Relaxed structures: GaAlN2

A uniaxial stress strained GaAlN2 along [0001]. Positive strain is tensile. The atoms and the rest of the lattice relaxed, so that the only stress is the imposed one.

GaAlN2 (P3m1), relaxed in MS2 (GPAW):
{"group": "P3m1", "cell": {"a": 3.17, "c": 10.263}, "sites": [["Al", "1a", 0, 0, 0.2469], ["Al", "1c", "2/3", "1/3", 0.0056], ["Ga", "1a", 0, 0, 0.7546], ["Ga", "1c", "2/3", "1/3", 0.4961], ["N", "1a", 0, 0, 0.062], ["N", "1a", 0, 0, 0.5617], ["N", "1c", "2/3", "1/3", 0.3019], ["N", "1c", "2/3", "1/3", 0.8212]]}

GaAlN2 (P3m1), -1% uniaxial strain along [0001], relaxed in PBEsol (VASP):
{"group": "P3m1", "cell": {"a": 3.153, "c": 10.08}, "sites": [["Al", "1a", 0, 0, 0.2487], ["Al", "1c", "2/3", "1/3", 0.0051], ["Ga", "1a", 0, 0, 0.7542], ["Ga", "1c", "2/3", "1/3", 0.4982], ["N", "1a", 0, 0, 0.0613], ["N", "1a", 0, 0, 0.5608], ["N", "1c", "2/3", "1/3", 0.3043], ["N", "1c", "2/3", "1/3", 0.8174]]}

GaAlN2 (P3m1), -1% uniaxial strain along [0001], relaxed in MS2 (GPAW):
{"group": "P3m1", "cell": {"a": 3.177, "c": 10.161}, "sites": [["Al", "1a", 0, 0, 0.2474], ["Al", "1c", "2/3", "1/3", 0.0062], ["Ga", "1a", 0, 0, 0.7553], ["Ga", "1c", "2/3", "1/3", 0.4967], ["N", "1a", 0, 0, 0.0614], ["N", "1a", 0, 0, 0.5611], ["N", "1c", "2/3", "1/3", 0.3012], ["N", "1c", "2/3", "1/3", 0.8207]]}

GaAlN2 (P3m1), -1% uniaxial strain along [0001], relaxed in LDA (SIESTA):
{"group": "P3m1", "cell": {"a": 3.13, "c": 10.027}, "sites": [["Al", "1a", 0, 0, 0.2485], ["Al", "1c", "2/3", "1/3", 0.0051], ["Ga", "1a", 0, 0, 0.754], ["Ga", "1c", "2/3", "1/3", 0.4979], ["N", "1a", 0, 0, 0.0615], ["N", "1a", 0, 0, 0.5609], ["N", "1c", "2/3", "1/3", 0.3041], ["N", "1c", "2/3", "1/3", 0.8179]]}

GaAlN2 (P3m1), +1% uniaxial strain along [0001], relaxed in PBEsol (VASP):
{"group": "P3m1", "cell": {"a": 3.141, "c": 10.283}, "sites": [["Al", "1a", 0, 0, 0.2478], ["Al", "1c", "2/3", "1/3", 0.0039], ["Ga", "1a", 0, 0, 0.753], ["Ga", "1c", "2/3", "1/3", 0.4972], ["N", "1a", 0, 0, 0.0623], ["N", "1a", 0, 0, 0.5619], ["N", "1c", "2/3", "1/3", 0.3055], ["N", "1c", "2/3", "1/3", 0.8184]]}

GaAlN2 (P3m1), +1% uniaxial strain along [0001], relaxed in MS2 (GPAW):
{"group": "P3m1", "cell": {"a": 3.163, "c": 10.366}, "sites": [["Al", "1a", 0, 0, 0.2465], ["Al", "1c", "2/3", "1/3", 0.005], ["Ga", "1a", 0, 0, 0.754], ["Ga", "1c", "2/3", "1/3", 0.4956], ["N", "1a", 0, 0, 0.0625], ["N", "1a", 0, 0, 0.5622], ["N", "1c", "2/3", "1/3", 0.3025], ["N", "1c", "2/3", "1/3", 0.8217]]}

GaAlN2 (P3m1), +1% uniaxial strain along [0001], relaxed in LDA (SIESTA):
{"group": "P3m1", "cell": {"a": 3.118, "c": 10.23}, "sites": [["Al", "1a", 0, 0, 0.2476], ["Al", "1c", "2/3", "1/3", 0.0039], ["Ga", "1a", 0, 0, 0.7528], ["Ga", "1c", "2/3", "1/3", 0.4969], ["N", "1a", 0, 0, 0.0625], ["N", "1a", 0, 0, 0.562], ["N", "1c", "2/3", "1/3", 0.3053], ["N", "1c", "2/3", "1/3", 0.8188]]}

GaAlN2 (P3m1), +2% uniaxial strain along [0001], relaxed in PBEsol (VASP):
{"group": "P3m1", "cell": {"a": 3.135, "c": 10.385}, "sites": [["Al", "1a", 0, 0, 0.2474], ["Al", "1c", "2/3", "1/3", 0.0034], ["Ga", "1a", 0, 0, 0.7525], ["Ga", "1c", "2/3", "1/3", 0.4968], ["N", "1a", 0, 0, 0.0627], ["N", "1a", 0, 0, 0.5624], ["N", "1c", "2/3", "1/3", 0.306], ["N", "1c", "2/3", "1/3", 0.8188]]}

GaAlN2 (P3m1), +2% uniaxial strain along [0001], relaxed in MS2 (GPAW):
{"group": "P3m1", "cell": {"a": 3.157, "c": 10.469}, "sites": [["Al", "1a", 0, 0, 0.2461], ["Al", "1c", "2/3", "1/3", 0.0045], ["Ga", "1a", 0, 0, 0.7535], ["Ga", "1c", "2/3", "1/3", 0.4952], ["N", "1a", 0, 0, 0.0629], ["N", "1a", 0, 0, 0.5627], ["N", "1c", "2/3", "1/3", 0.303], ["N", "1c", "2/3", "1/3", 0.8221]]}

GaAlN2 (P3m1), +2% uniaxial strain along [0001], relaxed in LDA (SIESTA):
{"group": "P3m1", "cell": {"a": 3.112, "c": 10.331}, "sites": [["Al", "1a", 0, 0, 0.2473], ["Al", "1c", "2/3", "1/3", 0.0034], ["Ga", "1a", 0, 0, 0.7523], ["Ga", "1c", "2/3", "1/3", 0.4965], ["N", "1a", 0, 0, 0.0629], ["N", "1a", 0, 0, 0.5625], ["N", "1c", "2/3", "1/3", 0.3058], ["N", "1c", "2/3", "1/3", 0.8192]]}

GaAlN2 (P3m1), +2% uniaxial strain along [0001], other dimensions held, relaxed in PBEsol (VASP):
{"group": "P3m1", "cell": {"a": 3.147, "c": 10.385}, "sites": [["Al", "1a", 0, 0, 0.2476], ["Al", "1c", "2/3", "1/3", 0.0036], ["Ga", "1a", 0, 0, 0.7527], ["Ga", "1c", "2/3", "1/3", 0.497], ["N", "1a", 0, 0, 0.0626], ["N", "1a", 0, 0, 0.5622], ["N", "1c", "2/3", "1/3", 0.3058], ["N", "1c", "2/3", "1/3", 0.8187]]}

GaAlN2 (P3m1), +2% uniaxial strain along [0001], other dimensions held, relaxed in MS2 (GPAW):
{"group": "P3m1", "cell": {"a": 3.17, "c": 10.469}, "sites": [["Al", "1a", 0, 0, 0.2463], ["Al", "1c", "2/3", "1/3", 0.0046], ["Ga", "1a", 0, 0, 0.7537], ["Ga", "1c", "2/3", "1/3", 0.4954], ["N", "1a", 0, 0, 0.0627], ["N", "1a", 0, 0, 0.5625], ["N", "1c", "2/3", "1/3", 0.3029], ["N", "1c", "2/3", "1/3", 0.8219]]}

GaAlN2 (P3m1), +2% uniaxial strain along [0001], other dimensions held, relaxed in LDA (SIESTA):
{"group": "P3m1", "cell": {"a": 3.124, "c": 10.331}, "sites": [["Al", "1a", 0, 0, 0.2474], ["Al", "1c", "2/3", "1/3", 0.0035], ["Ga", "1a", 0, 0, 0.7525], ["Ga", "1c", "2/3", "1/3", 0.4967], ["N", "1a", 0, 0, 0.0628], ["N", "1a", 0, 0, 0.5623], ["N", "1c", "2/3", "1/3", 0.3057], ["N", "1c", "2/3", "1/3", 0.819]]}
